Relaxed structures: KTaO3

The amount of S in KTaO3 was varied, by putting it in place of one O atom in cells of 70, 40 and 20 atoms. In each cell the atoms and the lattice relaxed.

S substituting for O in KTaO3 (Pm-3m), 2.38% S, relaxed in HSE06:
70
Lattice="-8.1721 3.9781 -3.9781 -4.0868 -7.9588 3.977 -4.0854 3.9803 7.9572" pbc="T T T"
O -8.22 2.047 -2.007
Ta -6.004 2.018 -2.008
O -10.047 -1.987 -0.014
K -8.115 0.031 -0.035
K -4.109 -0.018 -0.03
O -10.215 1.989 0
O -6.164 1.991 -0.013
K -8.199 3.931 0.044
O -10.058 -3.989 1.981
O -6.117 -3.996 1.99
S -12.259 -1.991 1.988
Ta -9.923 -1.971 2.001
O -8.039 -2.005 1.985
Ta -5.989 -1.99 1.998
O -4.092 -2.023 1.982
Ta -1.95 -1.973 1.986
O -10.039 0.014 1.986
O -6.129 0 1.989
O -2.219 -0.015 1.992
O -12.211 1.93 2.007
Ta -10.309 1.972 1.991
O -8.166 2.022 1.996
Ta -6.269 1.989 1.98
O -4.22 2.004 1.993
O -10.214 3.985 1.989
Ta -10.32 5.962 1.965
K -4.059 -3.931 3.934
K -12.233 7.91 3.933
O -6.303 -5.977 3.96
K -8.173 -3.98 3.977
O -10.042 -1.982 3.995
O -6.094 -1.992 3.991
K -12.283 0.048 4.024
K -8.149 0.017 4.008
K -4.144 -0.031 4.013
O -10.196 1.99 3.982
O -6.156 1.991 3.988
O -2.211 1.987 3.992
K -12.258 3.979 3.978
K -8.19 3.992 3.966
O -10.23 5.967 3.968
O -12.233 -1.979 5.907
O -12.249 1.992 5.941
O -8.201 5.922 5.931
Ta -6.422 -5.988 5.954
O -10.228 -3.964 5.964
O -6.287 -3.97 5.974
Ta -10.311 -1.989 5.955
Ta -6.255 -2.019 5.986
O -8.143 -1.942 6.004
O -14.301 -0.001 5.967
O -10.22 0.011 5.966
O -6.114 0.008 5.973
Ta -14.196 1.996 5.992
Ta -10.177 2 5.968
O -8.172 1.99 5.968
Ta -6.167 1.979 5.967
O -4.094 1.988 5.994
O -10.23 3.972 5.962
O -6.124 3.969 5.969
K -12.195 -0.023 7.937
O -10.187 1.988 7.947
K -8.235 -3.956 7.975
O -10.215 -1.99 7.956
O -6.114 -1.988 7.967
K -8.154 -0.013 7.969
O -6.148 1.99 7.953
O -6.129 -0.005 9.946
Ta -10.12 -1.99 9.957
O -8.198 -2 10.005

S substituting for O in KTaO3 (Pm-3m), 2.38% S, relaxed in PBEsol:
70
Lattice="-8.1298 3.9807 -3.9796 -4.0649 -7.9616 3.9793 -4.065 3.9817 7.9603" pbc="T T T"
O -10.153 0.001 -1.988
Ta -6.003 2.017 -2.003
O -8.143 2.057 -2.006
O -9.991 -1.986 -0.009
K -8.078 0.025 -0.038
K -4.087 -0.018 -0.035
O -10.162 1.991 0
O -6.135 1.993 -0.013
K -8.154 3.936 0.047
O -9.999 -3.988 1.982
O -6.073 -3.993 1.991
S -12.195 -1.99 1.99
Ta -9.874 -1.975 1.993
O -7.983 -2.007 1.993
Ta -5.957 -1.989 1.993
O -4.044 -2.023 1.986
Ta -1.949 -1.973 1.987
O -9.992 0.014 1.987
O -6.097 0 1.99
O -2.203 -0.013 1.993
O -12.182 1.924 2.007
Ta -10.246 1.974 1.993
O -8.151 2.024 1.994
Ta -6.238 1.99 1.987
O -4.212 2.007 1.987
O -10.172 3.98 1.989
O -6.122 3.993 1.989
Ta -10.222 5.965 1.972
K -4.041 -3.936 3.933
O -6.264 -5.977 3.963
K -8.13 -3.981 3.98
O -9.995 -1.984 3.996
O -6.059 -1.992 3.993
K -12.216 0.05 4.033
K -8.108 0.019 4.015
K -4.117 -0.025 4.018
O -10.15 1.991 3.979
O -6.131 1.99 3.983
O -2.204 1.986 3.989
K -12.195 3.981 3.98
K -8.147 3.992 3.976
O -10.176 5.97 3.969
O -12.195 -1.983 5.908
O -12.178 1.996 5.946
O -8.136 5.93 5.933
Ta -6.385 -5.986 5.966
O -6.26 -3.974 5.978
Ta -10.219 -1.989 5.957
Ta -6.191 -2.016 5.983
O -8.123 -1.948 6.008
O -14.227 0.001 5.97
O -10.174 0.008 5.97
O -6.088 -0.001 5.976
Ta -14.168 1.998 5.989
Ta -10.144 2 5.968
O -8.13 1.991 5.97
Ta -6.116 1.982 5.972
O -4.082 1.986 5.994
O -10.172 3.983 5.964
O -6.086 3.974 5.97
K -12.136 -0.022 7.935
K -4.043 3.932 7.907
K -8.189 -3.958 7.985
O -10.162 -1.99 7.96
O -6.084 -1.988 7.972
K -8.112 -0.01 7.965
O -10.129 1.992 7.957
O -6.11 1.991 7.961
Ta -10.106 -1.991 9.963
O -8.13 -1.997 10.012

S substituting for O in KTaO3 (Pm-3m), 2.38% S, relaxed in r2SCAN:
70
Lattice="-8.1569 3.9847 -3.9839 -4.0787 -7.9705 3.9833 -4.0782 3.9862 7.969" pbc="T T T"
Ta -6.007 2.02 -2.008
O -8.187 2.055 -2.009
O -10.025 -1.989 -0.012
K -8.103 0.028 -0.036
K -4.101 -0.018 -0.032
O -10.196 1.992 0
O -6.153 1.995 -0.013
K -8.182 3.935 0.049
O -10.035 -3.994 1.984
O -6.101 -4 1.993
S -12.236 -1.993 1.992
Ta -9.908 -1.976 1.999
O -8.018 -2.008 1.991
Ta -5.979 -1.992 1.997
O -4.072 -2.025 1.986
Ta -1.95 -1.975 1.989
O -10.021 0.015 1.989
O -6.118 0 1.992
O -2.214 -0.015 1.995
O -12.206 1.93 2.009
Ta -10.285 1.975 1.995
O -8.163 2.025 1.998
Ta -6.257 1.992 1.987
O -4.218 2.008 1.993
O -10.2 3.987 1.992
Ta -10.276 5.971 1.971
K -4.054 -3.934 3.935
O -6.289 -5.985 3.966
K -8.157 -3.985 3.984
O -10.025 -1.986 4.001
O -6.083 -1.995 3.997
K -8.134 0.018 4.016
K -4.133 -0.028 4.02
K -12.258 0.053 4.038
O -10.181 1.993 3.985
O -6.147 1.994 3.991
O -2.21 1.989 3.996
K -12.235 3.985 3.985
K -8.174 3.996 3.976
O -10.209 5.976 3.973
O -12.224 -1.984 5.915
O -8.174 5.933 5.939
Ta -6.407 -5.995 5.968
O -10.213 -3.971 5.974
O -6.279 -3.976 5.984
Ta -10.271 -1.991 5.964
Ta -6.228 -2.02 5.992
O -8.14 -1.947 6.014
O -14.275 0 5.976
O -10.204 0.009 5.976
O -6.105 0.003 5.983
Ta -14.195 2 5.998
O -12.222 1.997 5.951
Ta -10.169 2.004 5.976
O -8.157 1.993 5.977
Ta -6.145 1.983 5.977
O -4.092 1.989 6.002
O -14.27 3.984 5.977
O -10.209 3.983 5.97
O -6.11 3.977 5.977
K -12.175 -0.022 7.946
K -4.056 3.934 7.915
K -8.217 -3.962 7.99
O -10.196 -1.992 7.968
O -6.104 -1.99 7.98
K -8.14 -0.01 7.977
O -10.167 1.993 7.962
O -6.133 1.994 7.968
Ta -10.121 -1.993 9.973
O -8.168 -2 10.021

S substituting for O in KTaO3 (Pm-3m), 4.17% S, relaxed in HSE06:
40
Lattice="8.6922 0.0002 0.0002 0.0002 7.8985 -0.0002 0.0002 -0.0002 7.8985" pbc="T T T"
O 2.267 1.977 0.001
O 2.119 5.926 0.009
Ta 2.388 1.979 1.982
O 4.309 1.977 1.98
Ta 6.308 1.976 1.979
S 8.652 1.978 1.981
O 2.268 3.957 1.98
O 6.314 3.967 1.981
Ta 2.416 5.929 1.98
O 4.23 5.927 1.981
Ta 6.645 5.925 1.981
O 8.473 5.926 1.981
O 2.267 7.896 1.979
O 6.315 7.887 1.98
O 2.268 1.977 3.96
O 6.314 1.978 3.97
K 0.099 4.021 4.024
K 4.432 3.991 3.994
O 2.119 5.926 3.951
O 6.439 5.927 3.966
K 0.099 7.832 4.024
K 4.432 7.862 3.995
O 2.119 0.006 5.929
Ta 2.416 1.977 5.932
O 4.23 1.977 5.931
Ta 6.645 1.978 5.929
O 8.473 1.977 5.93
O 2.119 3.948 5.929
O 6.439 3.963 5.93
Ta 2.352 5.927 5.93
O 4.171 5.927 5.93
Ta 6.691 5.927 5.93
O 8.525 5.927 5.93
O 6.439 7.891 5.93
K 0.099 4.021 7.836
K 0.099 7.833 7.836
O 6.315 1.977 7.89
K 4.432 3.992 7.865
O 6.439 5.927 7.894
K 4.432 7.862 7.865

S substituting for O in KTaO3 (Pm-3m), 4.17% S, relaxed in PBEsol:
40
Lattice="8.5321 0 0 0 7.9116 0 0 0 7.9116" pbc="T T T"
O 2.216 1.981 0
O 2.076 5.936 0.007
Ta 2.317 1.98 1.984
O 4.231 1.981 1.984
Ta 6.189 1.98 1.983
S 8.494 1.982 1.985
O 2.217 3.965 1.984
O 6.209 3.976 1.984
Ta 2.335 5.936 1.984
O 4.177 5.937 1.984
Ta 6.516 5.936 1.984
O 8.376 5.936 1.984
O 2.216 7.908 1.984
O 6.209 7.897 1.984
O 2.217 1.981 3.968
O 6.209 1.981 3.979
K 0.081 4.026 4.029
K 4.333 3.997 4.001
O 2.076 5.936 3.961
O 6.331 5.937 3.97
K 0.081 7.847 4.029
K 4.333 7.875 4.001
O 2.076 0.004 5.94
Ta 2.335 1.981 5.939
O 4.177 1.981 5.94
Ta 6.516 1.981 5.939
O 8.376 1.981 5.939
O 2.076 3.958 5.94
O 6.331 3.967 5.94
Ta 2.286 5.936 5.94
O 4.137 5.936 5.94
Ta 6.548 5.937 5.94
O 8.409 5.937 5.94
O 6.331 7.906 5.94
O 6.209 1.981 7.9
K 0.081 4.026 7.85
K 4.333 3.998 7.878
O 6.331 5.937 7.909
K 0.081 7.847 7.851
K 4.333 7.875 7.878

S substituting for O in KTaO3 (Pm-3m), 4.17% S, relaxed in r2SCAN:
40
Lattice="8.5968 0 0 0 7.9175 0 0 0 7.9175" pbc="T T T"
O 2.238 1.983 0
O 2.095 5.941 0.008
Ta 2.343 1.983 1.986
O 4.263 1.982 1.985
Ta 6.236 1.981 1.984
S 8.558 1.982 1.985
O 2.239 3.967 1.986
O 6.252 3.978 1.986
Ta 2.367 5.941 1.985
O 4.197 5.941 1.986
Ta 6.571 5.939 1.984
O 8.419 5.94 1.986
O 2.238 7.914 1.986
O 6.252 7.903 1.986
O 2.239 1.983 3.97
O 6.252 1.983 3.982
K 0.085 4.033 4.036
K 4.369 3.999 4.002
O 2.095 5.941 3.964
O 6.377 5.942 3.974
K 0.085 7.849 4.036
K 4.368 7.882 4.003
O 2.095 0.005 5.944
Ta 2.367 1.981 5.945
O 4.197 1.982 5.944
Ta 6.571 1.981 5.943
O 8.419 1.983 5.943
O 2.095 3.961 5.944
O 6.377 3.971 5.945
Ta 2.316 5.94 5.943
O 4.153 5.941 5.944
Ta 6.605 5.94 5.943
O 8.455 5.941 5.944
O 6.377 7.912 5.945
O 6.252 1.983 7.906
K 0.085 4.032 7.852
K 4.368 3.999 7.885
O 6.377 5.942 7.915
K 0.084 7.849 7.852
K 4.368 7.882 7.885

S substituting for O in KTaO3 (Pm-3m), 8.33% S, relaxed in HSE06:
{"group": "I4mm", "cell": {"a": 7.901, "c": 8.91}, "sites": [["K", "8c", 0.2447, 0.2447, 0.2617], ["O", "2a", 0, 0, 0.2473], ["O", "4b", 0, 0.5, 0.2276], ["O", "8d", 0, 0.2488, 0.0107], ["O", "8d", 0, 0.2526, 0.4794], ["S", "2a", 0, 0, 0.7448], ["Ta", "2a", 0, 0, 0.0316], ["Ta", "2a", 0, 0, 0.4839], ["Ta", "4b", 0, 0.5, 0.0246]]}

S substituting for O in KTaO3 (Pm-3m), 8.33% S, relaxed in PBEsol:
{"group": "I4mm", "cell": {"a": 7.914, "c": 8.776}, "sites": [["K", "8c", 0.2448, 0.2448, 0.7605], ["O", "2a", 0, 0, 0.7497], ["O", "4b", 0, 0.5, 0.2334], ["O", "8d", 0, 0.2493, 0.5122], ["O", "8d", 0, 0.2527, 0.9812], ["S", "2a", 0, 0, 0.2476], ["Ta", "2a", 0, 0, 0.5277], ["Ta", "2a", 0, 0, 0.9816], ["Ta", "4b", 0, 0.5, 0.0245]]}

S substituting for O in KTaO3 (Pm-3m), 8.33% S, relaxed in r2SCAN:
{"group": "I4mm", "cell": {"a": 7.922, "c": 8.832}, "sites": [["K", "8c", 0.2443, 0.2443, 0.7407], ["O", "2a", 0, 0, 0.7524], ["O", "4b", 0, 0.5, 0.2701], ["O", "8d", 0, 0.2492, 0.9894], ["O", "8d", 0, 0.2527, 0.5208], ["S", "2a", 0, 0, 0.2546], ["Ta", "2a", 0, 0, 0.5187], ["Ta", "2a", 0, 0, 0.9722], ["Ta", "4b", 0, 0.5, 0.4766]]}
